Computed properties of LiCuSiS3 (P1)

LiCuSiS3 was built from Cu2SiS3 (Cc) by making a 1 + 1 superlattice of Cu and Li (001) planes.

GPAW relaxed the cell in PBEsol, with GPAW's PBE PAW data sets, plane waves to 550 eV, Gaussian smearing of 0.02 eV. That geometry also served for the hybrid HSE06 (VASP). A copy was also relaxed with the machine-learned potential SevenNet-0.

Computing times, on virtual CPUs of a shared Intel Xeon server
Method | k-points | One run
PBEsol (GPAW) | 4×5×5 | 5.5 min on 2 CPUs
r2SCAN (GPAW) | 4×5×5 | 7.4 min on 6 CPUs
TASK (VASP) | 4×5×5 | not given
r2SCAN50 (VASP) | 2×3×3 | not given
HSE06 (VASP) | 2×3×3 | not given
SevenNet-0 | n/a | under 1 s on 1 CPU
One run is the wall time to compute the 12-atom cell from scratch, at fixed geometry with those k-points, plus any analysis of its bands, orbitals and charges, which differs between methods.

The formation energy's elemental references include the S8 molecule.

Property | Method and value
Band gap (eV) | PBEsol gives 1.64, HSE06 gives 2.99
Formation energy (eV/atom) | PBEsol gives −0.771, SevenNet-0 gives −0.745
Volume per atom (Å³) | PBEsol gives 17.97, SevenNet-0 gives 18.52
Bulk modulus (GPa) | SevenNet-0 gives 50
Harmonic-mean electron mass (m_e) | PBEsol gives 0.264

In PBEsol the gap is direct; the valence edge is mainly Cu d and S p. r2SCAN50 typically makes a semiconductor's gap 2.2 eV too wide. The hybrid r2SCAN50 in the program VASP disagrees on the band gap, giving 5.69 eV.

At 0 K, SevenNet-0 finds no imaginary vibration at the zone centre.

Triclinic, P1 (No. 1), with a = 6.278 Å, b = 6.364 Å, c = 6.485 Å, α = 60.7°, β = 81.1°, γ = 72.7°
Si (0.976, 0.442, 0.169), (0.480, 0.606, 0.837)
S (0.881, 0.788, 0.162), (0.392, 0.952, 0.836), (0.393, 0.617, 0.529), (0.874, 0.154, 0.466), (0.848, 0.465, 0.859), (0.353, 0.309, 0.156)
Li (0.001, 0.091, 0.816), (0.003, 0.754, 0.501)
Cu (0.498, 0.912, 0.179), (0.496, 0.259, 0.491)

Li has 4 S at 2.33 to 2.43 Å; Cu has 4 S at 2.27 to 2.36 Å; Si has 4 S at 2.08 to 2.27 Å.